Relaxed structures: RuNiSi2

In RuNiSi2, every Si atom was replaced by Al or Ge. Each began in the structure of RuNiSi2, and the atoms and the lattice relaxed within its symmetry.

RuNiSi2 (P4/mmm), relaxed in PBEsol (GPAW):
{"group": "P4/mmm", "cell": {"a": 2.913, "c": 5.533}, "sites": [["Ni", "1c", 0.5, 0.5, 0], ["Ru", "1d", 0.5, 0.5, 0.5], ["Si", "2g", 0, 0, 0.235]]}

RuNiSi2 (P4/mmm), relaxed in PBE (Quantum ESPRESSO):
{"group": "P4/mmm", "cell": {"a": 2.939, "c": 5.569}, "sites": [["Ni", "1c", 0.5, 0.5, 0], ["Ru", "1d", 0.5, 0.5, 0.5], ["Si", "2g", 0, 0, 0.2356]]}

RuNiGe2 (P4/mmm), relaxed in PBEsol (GPAW):
{"group": "P4/mmm", "cell": {"a": 3.012, "c": 5.742}, "sites": [["Ge", "2g", 0, 0, 0.2391], ["Ni", "1c", 0.5, 0.5, 0], ["Ru", "1d", 0.5, 0.5, 0.5]]}

RuNiGe2 (P4/mmm), held on the lattice of RuNiSi2, relaxed in PBEsol (GPAW):
{"group": "P4/mmm", "cell": {"a": 2.913, "c": 5.533}, "sites": [["Ge", "2g", 0, 0, 0.2364], ["Ni", "1c", 0.5, 0.5, 0], ["Ru", "1d", 0.5, 0.5, 0.5]]}

RuNiGe2 (P4/mmm), held on the lattice of RuNiSi2, relaxed in PBE (Quantum ESPRESSO):
{"group": "P4/mmm", "cell": {"a": 2.939, "c": 5.569}, "sites": [["Ge", "2g", 0, 0, 0.2365], ["Ni", "1c", 0.5, 0.5, 0], ["Ru", "1d", 0.5, 0.5, 0.5]]}

RuNiGe2 (P4/mmm), held on the lattice of RuNiSi2, relaxed in r2SCAN (VASP):
{"group": "P4/mmm", "cell": {"a": 2.91, "c": 5.531}, "sites": [["Ge", "2g", 0, 0, 0.2354], ["Ni", "1c", 0.5, 0.5, 0], ["Ru", "1d", 0.5, 0.5, 0.5]]}
